Crystal record: BaZn2AgGa (I4mm)

BaZn2AgGa was modelled from BaZn3Ga (I4mm) by replacing 33.3% of the Zn by Ag in an ordered pattern.

How was it computed?
r2SCAN: meta-GGA DFT (our DFT code), gave the structure
HSE06: hybrid DFT (our DFT code), relaxed for itself
PBEsol: plane-wave DFT (our DFT code), relaxed for itself
PET-OMAD-S: machine-learned potential, relaxed for itself

Computing times, on virtual CPUs of a shared AMD EPYC server
Method | k-points | One run
r2SCAN (our DFT code) | 9×9×9 | 62 s on 1 CPU
PBEsol (our DFT code) | 9×9×9 | 51 s on 1 CPU
OFR2 (VASP) | 9×9×9 | not given
r2SCAN+D3(BJ) (our DFT code) | 9×9×9 | 47 s on 1 CPU
HSEsol (our DFT code) | 7×7×7 | 95 s on 4 CPUs
HSE06 (our DFT code) | 7×7×7 | 80 s on 4 CPUs
PET-OMAD-S | n/a | under 1 s on 1 CPU
One run is the wall time to compute the 5-atom cell from scratch, at fixed geometry with those k-points, plus any analysis of its bands, orbitals and charges, which differs between methods.

HSE06 tends to make a metal's bands too wide and its moments too large, so a GGA is often nearer to measurement. The density of states is a broadened average over interpolated bands, and can be 20% or more from the value at the Fermi level itself.

Where are the atoms?
The crystal is tetragonal (I4mm). Its primitive cell in POSCAR format:
BaZn2AgGa
1.0
-4.583 0 0
0 4.583 0
2.2915 -2.2915 -5.3808
Ag Zn Ga Ba
1 2 1 1
Direct
0.6245 0.6245 0.2489
0.7566 0.2566 0.5132
0.2566 0.7566 0.5132
0.3667 0.3667 0.7334
0.9971 0.9971 0.9942

What is known of its stability?
At 0 K, r2SCAN finds no imaginary vibration at the zone centre, though the hybrid HSEsol in our DFT code finds almost no stiffness against one strain. Its r2SCAN energy of mixing from BaZn3Ga and BaAg3Ga in the I4mm structure is −5 meV/atom.

What does the calculation predict?
Property | r2SCAN | HSE06 | PBEsol | PET-OMAD-S
Formation energy (eV/atom) | −0.279 | −0.256 | −0.254 | −0.246
Volume per atom (Å³) | 22.60 | 23.30 | 21.78 | 21.92
Bulk modulus (GPa) | n/a | n/a | 55 | 52
Density of states within 0.4 eV of E_F (states/eV per atom) | 0.48 | 0.44 | 0.53 | n/a
Shear modulus (GPa) | n/a | n/a | 13 | 15
Debye temperature from elasticity (K) | n/a | n/a | 169 | 181

It has no band gap in r2SCAN. It has none in HSEsol or HSE06 either.